Relaxed structures: KSn2Se4

In KSn2Se4, a fraction x of the Se atoms was replaced by S. Every composition used one cell of 14 atoms with 8 of these sites, and the atoms and the lattice relaxed.

KSn2Se4 (Cm), relaxed in HSE06 (VASP):
{"group": "Cm", "cell": {"a": 6.592, "b": 19.206, "c": 7.569, "beta": 95.18}, "sites": [["K", "4b", 0.4985, 0.3436, 0.9988], ["Se", "2a", 0.3109, 0.5, 0.7015], ["Se", "2a", 0.3167, 0.5, 0.1558], ["Se", "4b", 0.3374, 0.0987, 0.3864], ["Se", "4b", 0.3837, 0.3085, 0.4986], ["Se", "4b", 0.4943, 0.1633, 0.9113], ["Sn", "2a", 0.0992, 0.5, 0.411], ["Sn", "2a", 0.4997, 0, 0.9044], ["Sn", "4b", 0.019, 0.3117, 0.5934]]}

KSn2Se4 (Cm), relaxed in PBEsol (VASP):
{"group": "Cm", "cell": {"a": 6.448, "b": 18.87, "c": 7.427, "beta": 95.43}, "sites": [["K", "4b", 0.4928, 0.3426, 0.9974], ["Se", "2a", 0.3147, 0.5, 0.7041], ["Se", "2a", 0.3303, 0.5, 0.1497], ["Se", "4b", 0.3263, 0.0994, 0.3773], ["Se", "4b", 0.4004, 0.3147, 0.5069], ["Se", "4b", 0.4872, 0.1625, 0.918], ["Sn", "2a", 0.101, 0.5, 0.4049], ["Sn", "2a", 0.4908, 0, 0.905], ["Sn", "4b", 0.0211, 0.3115, 0.5933]]}

KSn2Se4 (Cm), relaxed in r2SCAN (VASP):
{"group": "Cm", "cell": {"a": 6.561, "b": 19.156, "c": 7.521, "beta": 96.15}, "sites": [["K", "4b", 0.0019, 0.1553, 0.9982], ["Se", "2a", 0.3145, 0.5, 0.7062], ["Se", "2a", 0.3212, 0.5, 0.1598], ["Se", "4b", 0.3304, 0.0981, 0.3842], ["Se", "4b", 0.3837, 0.31, 0.4959], ["Se", "4b", 0.4955, 0.1642, 0.9134], ["Sn", "2a", 0.0989, 0.5, 0.4112], ["Sn", "2a", 0.499, 0, 0.9045], ["Sn", "4b", 0.0177, 0.3113, 0.5922]]}

K2Sn4Se5S3 (P1), relaxed in PBEsol (VASP):
14
Lattice="3.2711 -9.2928 0.0271 3.1418 9.2484 -0.059 -0.8006 -0.0292 7.2672" pbc="T T T"
K 3.134 6.301 0.072
Se 5.182 0.026 1.123
S 1.965 -1.95 2.684
Se 1.631 1.715 2.822
Sn 3.485 -0.056 2.961
Se 2.156 -5.862 3.589
Se 2.142 5.836 3.678
Sn 2.901 -3.509 4.3
Sn 2.83 3.449 4.287
S 4.511 -0.057 5.104
Sn 2.407 0.069 6.54
S 2.491 2.986 6.577
Se 2.404 -3.042 6.684
K 2.521 -6.457 7.121

K2Sn4Se5S3 (P1), relaxed in r2SCAN (VASP):
14
Lattice="3.3003 -9.4187 -0.0662 3.2239 9.3923 0.0064 -0.8455 0.0303 7.345" pbc="T T T"
K 3.271 6.404 0.14
Se 5.209 0.019 1.173
S 1.96 -1.87 2.786
Se 1.726 1.814 2.837
Sn 3.518 -0.008 3.015
Se 2.083 -5.807 3.506
Se 2.088 5.904 3.701
Sn 2.899 -3.514 4.312
Sn 2.864 3.556 4.327
S 4.557 0.014 5.151
Sn 2.465 0.133 6.602
S 2.546 3.069 6.61
Se 2.471 -3.103 6.706
K 2.545 -6.56 7.095

KSn2Se2S2 (P1), relaxed in PBEsol (VASP):
14
Lattice="3.2762 -9.2604 0.0116 3.0769 9.1923 -0.0435 -0.7948 -0.0149 7.2804" pbc="T T T"
K 3.08 6.235 0.102
Se 5.146 -0.008 1.127
S 1.921 -1.941 2.707
Se 1.621 1.729 2.82
Sn 3.457 -0.053 2.974
S 2.1 -5.746 3.651
Se 2.086 5.81 3.674
Sn 2.859 -3.519 4.301
Sn 2.821 3.442 4.297
S 4.487 -0.054 5.114
Sn 2.383 0.046 6.552
S 2.477 2.97 6.582
Se 2.389 -3.053 6.688
K 2.548 -6.467 7.058

KSn2Se2S2 (P1), relaxed in r2SCAN (VASP):
14
Lattice="3.3117 -9.3819 -0.0542 3.1481 9.3261 0.0021 -0.8306 0.0272 7.356" pbc="T T T"
K 3.203 6.353 0.135
Se 5.174 -0.011 1.172
S 1.937 -1.893 2.791
Se 1.712 1.801 2.845
Sn 3.495 -0.027 3.024
S 2.044 -5.726 3.609
Se 2.033 5.848 3.672
Sn 2.866 -3.542 4.314
Sn 2.854 3.528 4.341
S 4.536 0 5.158
Sn 2.444 0.092 6.613
S 2.525 3.048 6.621
Se 2.46 -3.108 6.708
K 2.575 -6.547 7.1

K2Sn4SeS7 (P1), relaxed in PBEsol (VASP):
14
Lattice="3.2029 -9.16 0.0685 3.0192 9.0968 -0.0512 -0.723 -0.0402 7.1652" pbc="T T T"
K 3.039 6.3 0.018
S 4.99 0.001 1.082
S 1.94 -1.953 2.662
Se 1.593 1.658 2.8
Sn 3.476 -0.074 2.911
S 2.041 5.626 3.64
S 2.088 -5.717 3.652
Sn 2.865 -3.497 4.274
Sn 2.751 3.39 4.272
S 4.522 -0.071 5.038
S 2.43 -3.016 6.527
Sn 2.401 -0.037 6.461
S 2.404 2.941 6.553
K 2.463 -6.324 7.194

K2Sn4SeS7 (P1), relaxed in r2SCAN (VASP):
14
Lattice="3.2342 -9.3354 0.0664 3.0734 9.2796 -0.0526 -0.7372 -0.0414 7.2289" pbc="T T T"
K 3.134 6.346 0.175
S 5.015 -0.082 1.148
S 1.919 -1.881 2.801
Se 1.702 1.771 2.796
Sn 3.501 -0.029 2.977
S 2 5.711 3.549
S 2.043 -5.705 3.638
Sn 2.896 -3.528 4.271
Sn 2.772 3.527 4.308
S 4.57 -0.07 5.091
Sn 2.473 -0.245 6.541
S 2.526 -3.061 6.552
S 2.447 3.131 6.577
K 2.506 -6.613 7.141

KSn2S4 (Cm), relaxed in PBEsol (VASP):
{"group": "Cm", "cell": {"a": 6.207, "b": 18.115, "c": 7.184, "beta": 96.08}, "sites": [["K", "4b", 0.0031, 0.1554, 0.0095], ["S", "2a", 0.3063, 0.5, 0.7047], ["S", "2a", 0.3158, 0.5, 0.1521], ["S", "4b", 0.3341, 0.0986, 0.3816], ["S", "4b", 0.3883, 0.3105, 0.5004], ["S", "4b", 0.4949, 0.1637, 0.9092], ["Sn", "2a", 0.1024, 0.5, 0.407], ["Sn", "2a", 0.4868, 0, 0.9012], ["Sn", "4b", 0.0199, 0.3119, 0.5915]]}

KSn2S4 (Cm), relaxed in r2SCAN (VASP):
{"group": "Cm", "cell": {"a": 6.297, "b": 18.341, "c": 7.248, "beta": 96.29}, "sites": [["K", "4b", 0.0084, 0.1545, 0.0132], ["S", "2a", 0.3046, 0.5, 0.7053], ["S", "2a", 0.3106, 0.5, 0.1593], ["S", "4b", 0.3388, 0.0981, 0.3853], ["S", "4b", 0.3766, 0.3071, 0.4918], ["S", "4b", 0.4996, 0.1651, 0.9051], ["Sn", "2a", 0.1003, 0.5, 0.4112], ["Sn", "2a", 0.4938, 0, 0.9035], ["Sn", "4b", 0.018, 0.3114, 0.5898]]}
